Crystal record: Co2Al3RuCu2 (I4mm)

Co2Al3RuCu2 was modelled from CoPt2Cu (P4/mmm) by replacing Pt by Ni, then replacing Ni by Ru, then replacing 75% of the Ru by Al in an ordered pattern.

How was it computed?
We optimised the atoms and lattice with plane-wave r2SCAN in our DFT code, keeping the symmetry. For comparison we relaxed it with PBEsol (our DFT code).

Computing times, on virtual CPUs of a shared AMD EPYC server
Method | k-points | One run
r2SCAN (our DFT code) | 10×10×10 | 3.7 min on 1 CPU
PBEsol (our DFT code) | 10×10×10 | 2.3 min on 1 CPU
PBEsol+DMFT (w2dynamics) | 10×10×10 | not given
One run is the wall time to compute the 8-atom cell from scratch, at fixed geometry with those k-points, plus any analysis of its bands, orbitals and charges, which differs between methods. DMFT's k-points and times are for primitive cells, which can have fewer atoms, and one run covers its bands and all the iterations of its loop.

r2SCAN tends to overstate a metal's moments. Bulk Co2Al3RuCu2 was computed with parallel spins. At its relaxed geometry under PBEsol, the lower of two antiparallel starts ends within 15 meV per magnetic atom, so the true order is left open. That test may not hold for r2SCAN, which finds much larger moments.

Where are the atoms?
data_Co2Al3RuCu2
_symmetry_space_group_name_H-M 'I4mm'
_symmetry_Int_Tables_number 107
_cell_length_a 4.041
_cell_length_b 4.041
_cell_length_c 12.258
_cell_angle_alpha 90
_cell_angle_beta 90
_cell_angle_gamma 90
loop_
_atom_site_label
_atom_site_fract_x
_atom_site_fract_y
_atom_site_fract_z
Co1 0 0.5 0.4978
Cu1 0 0.5 0.2546
Al1 0 0 0.1222
Ru1 0 0 0.6146
Al2 0 0 0.3831
Al3 0 0 0.8752

What is known of its stability?
At 0 K, r2SCAN finds no imaginary vibration at the zone centre, though PBEsol finds almost no stiffness against one strain.

What does the calculation predict?
Property | Method and value
Formation energy (eV/atom) | r2SCAN gives −0.237, PBEsol gives −0.231
Spin moment per atom (μB) | r2SCAN gives 0.50, PBEsol gives 0.26
Volume per atom (Å³) | r2SCAN gives 12.51, PBEsol gives 12.16

It has no band gap in r2SCAN, and the states at the Fermi level are mainly Co d and Ru d. Local-orbital LDA in the program SIESTA disagrees on the spin moment per atom, giving 0.10 μB. Dynamical mean-field theory (PBEsol+DMFT in w2dynamics; U = 7.3 eV and J = 0.88 eV on Co d; U = 4.7 eV and J = 0.62 eV on Ru d) describes the paramagnet at 600 K. Such results depend on U and J. The paramagnet is a Fermi liquid. It has a mass enhancement of 1.6 and no large unscreened d moment.